Relaxed structures: TiAl

In TiAl, every Ti atom was replaced by Nb, Hf or W. Each began in the structure of TiAl, and the atoms and the lattice relaxed within its symmetry.

TiAl (P4/mmm), relaxed in optB88-vdW (VASP):
{"group": "P4/mmm", "cell": {"a": 2.811, "c": 4.08}, "sites": [["Al", "1a", 0, 0, 0], ["Ti", "1d", 0.5, 0.5, 0.5]]}

TiAl (P4/mmm), relaxed in PBEsol (CP2K):
{"group": "P4/mmm", "cell": {"a": 2.801, "c": 4.058}, "sites": [["Al", "1a", 0, 0, 0], ["Ti", "1d", 0.5, 0.5, 0.5]]}

NbAl (P4/mmm), unstable to distortion according to a learned potential, relaxed in PBE (GPAW):
{"group": "P4/mmm", "cell": {"a": 2.835, "c": 4.192}, "sites": [["Al", "1a", 0, 0, 0], ["Nb", "1d", 0.5, 0.5, 0.5]]}

NbAl (P4/mmm), unstable to distortion according to a learned potential, relaxed in PBEsol (CP2K):
{"group": "P4/mmm", "cell": {"a": 2.822, "c": 4.189}, "sites": [["Al", "1a", 0, 0, 0], ["Nb", "1d", 0.5, 0.5, 0.5]]}

HfAl (P4/mmm), relaxed in PBE (GPAW):
{"group": "P4/mmm", "cell": {"a": 3.017, "c": 4.159}, "sites": [["Al", "1a", 0, 0, 0], ["Hf", "1d", 0.5, 0.5, 0.5]]}

HfAl (P4/mmm), relaxed in PBEsol (CP2K):
{"group": "P4/mmm", "cell": {"a": 2.994, "c": 4.129}, "sites": [["Al", "1a", 0, 0, 0], ["Hf", "1d", 0.5, 0.5, 0.5]]}

WAl (P4/mmm), unstable to distortion according to a learned potential, relaxed in PBE (GPAW):
{"group": "P4/mmm", "cell": {"a": 2.717, "c": 4.211}, "sites": [["Al", "1a", 0, 0, 0], ["W", "1d", 0.5, 0.5, 0.5]]}

WAl (P4/mmm), unstable to distortion according to a learned potential, relaxed in optB88-vdW (VASP):
{"group": "P4/mmm", "cell": {"a": 2.711, "c": 4.21}, "sites": [["Al", "1a", 0, 0, 0], ["W", "1d", 0.5, 0.5, 0.5]]}

WAl (P4/mmm), unstable to distortion according to a learned potential, relaxed in PBEsol (CP2K):
{"group": "P4/mmm", "cell": {"a": 2.695, "c": 4.198}, "sites": [["Al", "1a", 0, 0, 0], ["W", "1d", 0.5, 0.5, 0.5]]}

WAl (P4/mmm), held on the lattice of TiAl, relaxed in PBE (GPAW):
{"group": "P4/mmm", "cell": {"a": 2.822, "c": 4.076}, "sites": [["Al", "1a", 0, 0, 0], ["W", "1d", 0.5, 0.5, 0.5]]}

WAl (P4/mmm), held on the lattice of TiAl, relaxed in PBEsol (CP2K):
{"group": "P4/mmm", "cell": {"a": 2.801, "c": 4.058}, "sites": [["Al", "1a", 0, 0, 0], ["W", "1d", 0.5, 0.5, 0.5]]}
